Relaxed structures: ScCo4Al

In ScCo4Al, one Co atom in 16 was replaced by Ni, Cu or Ga. All runs used one cell of 24 atoms, in which the atoms and the lattice relaxed.

ScCo4Al (F-43m), spin-polarized, relaxed in PBEsol:
{"group": "F-43m", "cell": {"a": 6.649}, "sites": [["Al", "4d", 0.25, 0.25, 0.75], ["Co", "16e", 0.1243, 0.1243, 0.3757], ["Sc", "4a", 0, 0, 0]]}

Ni substituting for Co in ScCo4Al (F-43m), 1 in 16, spin-polarized, relaxed in PBEsol:
{"group": "R3m", "cell": {"a": 9.381, "c": 11.577}, "sites": [["Al", "3a", 0, 0, 0.25], ["Al", "9b", 0.1673, 0.3347, 0.5822], ["Co", "9b", 0.0835, 0.167, 0.7937], ["Co", "9b", 0.1653, 0.0826, 0.4573], ["Co", "9b", 0.1667, 0.3334, 0.9577], ["Co", "18c", 0.0833, 0.4157, 0.792], ["Ni", "3a", 0, 0, 0.6243], ["Sc", "3a", 0, 0, 0.0013], ["Sc", "9b", 0.1674, 0.3348, 0.3332]]}

Ni substituting for Co in ScCo4Al (F-43m), 1 in 16, spin-polarized, relaxed in r2SCAN (doubtful):
{"group": "R3m", "cell": {"a": 9.496, "c": 11.909}, "sites": [["Al", "3a", 0, 0, 0.2499], ["Al", "9b", 0.167, 0.334, 0.5802], ["Co", "9b", 0.0828, 0.1655, 0.7944], ["Co", "9b", 0.1668, 0.0834, 0.4568], ["Co", "9b", 0.1668, 0.3336, 0.959], ["Co", "18c", 0.082, 0.4151, 0.7923], ["Ni", "3a", 0, 0, 0.6234], ["Sc", "3a", 0, 0, 0.0027], ["Sc", "9b", 0.1691, 0.3381, 0.333]]}

Cu substituting for Co in ScCo4Al (F-43m), 1 in 16, spin-polarized, relaxed in PBEsol:
{"group": "R3m", "cell": {"a": 9.4, "c": 11.592}, "sites": [["Al", "3a", 0, 0, 0.2492], ["Al", "9b", 0.1688, 0.3376, 0.5816], ["Co", "9b", 0.0001, 0.5, 0.6247], ["Co", "9b", 0.0836, 0.1672, 0.7952], ["Co", "9b", 0.1654, 0.0827, 0.456], ["Co", "18c", 0.0832, 0.4155, 0.792], ["Cu", "3a", 0, 0, 0.625], ["Sc", "3a", 0, 0, 0.0022], ["Sc", "9b", 0.1669, 0.3338, 0.333]]}

Cu substituting for Co in ScCo4Al (F-43m), 1 in 16, spin-polarized, relaxed in r2SCAN (doubtful):
{"group": "R3m", "cell": {"a": 9.506, "c": 11.963}, "sites": [["Al", "3a", 0, 0, 0.2485], ["Al", "9b", 0.1681, 0.3363, 0.5788], ["Co", "9b", 0.0829, 0.1658, 0.7948], ["Co", "9b", 0.1667, 0.3335, 0.9596], ["Co", "9b", 0.167, 0.0835, 0.4567], ["Co", "18c", 0.0821, 0.415, 0.7926], ["Cu", "3a", 0, 0, 0.6244], ["Sc", "3a", 0, 0, 0.0026], ["Sc", "9b", 0.1683, 0.3366, 0.3332]]}

Ga substituting for Co in ScCo4Al (F-43m), 1 in 16, spin-polarized, relaxed in PBEsol:
{"group": "R3m", "cell": {"a": 9.497, "c": 11.485}, "sites": [["Al", "3a", 0, 0, 0.249], ["Al", "9b", 0.1713, 0.3425, 0.5828], ["Co", "9b", 0.0009, 0.5005, 0.6246], ["Co", "9b", 0.0845, 0.1689, 0.7936], ["Co", "9b", 0.1665, 0.0833, 0.4564], ["Co", "18c", 0.0839, 0.4162, 0.7918], ["Ga", "3a", 0, 0, 0.6255], ["Sc", "3a", 0, 0, 0.0021], ["Sc", "9b", 0.0045, 0.5023, 0.0002]]}

Ga substituting for Co in ScCo4Al (F-43m), 1 in 16, spin-polarized, relaxed in r2SCAN (doubtful):
{"group": "R3m", "cell": {"a": 9.583, "c": 11.89}, "sites": [["Al", "3a", 0, 0, 0.2485], ["Al", "9b", 0.1701, 0.3402, 0.5802], ["Co", "9b", 0.0018, 0.5009, 0.6257], ["Co", "9b", 0.0833, 0.1666, 0.7934], ["Co", "9b", 0.1673, 0.0836, 0.4571], ["Co", "18c", 0.0824, 0.4153, 0.7921], ["Ga", "3a", 0, 0, 0.6247], ["Sc", "3a", 0, 0, 0.0036], ["Sc", "9b", 0.0035, 0.5017, 0.0005]]}
